Relaxed structures: PdSi

Films of PdSi with (010) faces were cut to different thicknesses. Each has the bulk's composition, and bare surfaces. The in-plane lattice was held at the bulk's, and all atoms relaxed.

The (010) surface of PdSi (Pnma), 3.4 Å film, relaxed in PBEsol (VASP):
8
Lattice="6.0876 0 0 0 5.5856 0 0 0 14.7097" pbc="T T F"
Si 5.802 1.771 6.652
Pd 1.853 2.743 6.713
Si 3.33 4.563 6.652
Pd 1.191 5.535 6.713
Pd 4.897 0.05 7.997
Pd 4.234 2.843 7.997
Si 2.758 1.022 8.058
Si 0.286 3.815 8.058

The (010) surface of PdSi (Pnma), 5.1 Å film, relaxed in PBEsol (VASP):
12
Lattice="6.0876 0 0 0 5.5856 0 0 0 16.4195" pbc="T T F"
Si 5.777 1.81 6.652
Pd 1.879 2.735 6.664
Si 3.355 4.603 6.652
Pd 1.165 5.528 6.664
Pd 4.911 0.032 8.21
Si 2.616 1.032 8.21
Pd 4.22 2.825 8.21
Si 0.428 3.825 8.21
Si 5.777 1.81 9.767
Pd 1.879 2.735 9.756
Si 3.355 4.603 9.767
Pd 1.165 5.528 9.756

The (010) surface of PdSi (Pnma), 6.8 Å film, relaxed in PBEsol (VASP):
16
Lattice="6.0876 0 0 0 5.5856 0 0 0 18.1292" pbc="T T F"
Si 5.746 1.801 6.639
Si 3.385 4.594 6.639
Pd 1.88 2.743 6.678
Pd 1.163 5.536 6.678
Pd 4.907 0.027 8.247
Si 2.628 1.017 8.171
Pd 4.224 2.82 8.247
Si 0.416 3.81 8.171
Pd 1.864 2.766 9.882
Pd 1.18 5.559 9.882
Si 5.672 1.776 9.958
Si 3.459 4.568 9.958
Pd 4.924 0.049 11.451
Si 2.702 0.992 11.49
Pd 4.207 2.842 11.451
Si 0.342 3.785 11.49
